Relaxed structures: Ag2CeAs2

Biaxial strain was applied to Ag2CeAs2 in the (10-10) plane. Positive strain is tensile. Indices refer to the conventional cell of the ordered crystal (P-3m1). The atoms and the rest of the lattice relaxed, so that the only stress is the imposed one.

Ag2CeAs2 (P-3m1), -0.5% biaxial strain in the (10-10) plane, relaxed in PBE (VASP):
{"group": "C2/m", "cell": {"a": 7.565, "b": 4.328, "c": 6.796, "beta": 90.11}, "sites": [["Ag", "4i", 0.1656, 0.5, 0.3689], ["As", "4i", 0.1669, 0.5, 0.7731], ["Ce", "2a", 0, 0, 0]]}

Ag2CeAs2 (P-3m1), -1% biaxial strain in the (10-10) plane, relaxed in PBE (VASP):
{"group": "C2/m", "cell": {"a": 7.596, "b": 4.307, "c": 6.762, "beta": 90.2}, "sites": [["Ag", "4i", 0.1645, 0.5, 0.3686], ["As", "4i", 0.1673, 0.5, 0.7733], ["Ce", "2a", 0, 0, 0]]}

Ag2CeAs2 (P-3m1), -1.5% biaxial strain in the (10-10) plane, relaxed in PBE (VASP):
{"group": "C2/m", "cell": {"a": 7.627, "b": 4.285, "c": 6.728, "beta": 90.29}, "sites": [["Ag", "4i", 0.1633, 0.5, 0.3682], ["As", "4i", 0.1676, 0.5, 0.7735], ["Ce", "2a", 0, 0, 0]]}

Ag2CeAs2 (P-3m1), -1.5% biaxial strain in the (10-10) plane, other dimensions held, relaxed in PBE (VASP):
{"group": "C2/m", "cell": {"a": 7.535, "b": 4.285, "c": 6.728, "beta": 90.0}, "sites": [["Ag", "4i", 0.1642, 0.5, 0.6313], ["As", "4i", 0.1676, 0.5, 0.2268], ["Ce", "2a", 0, 0, 0]]}
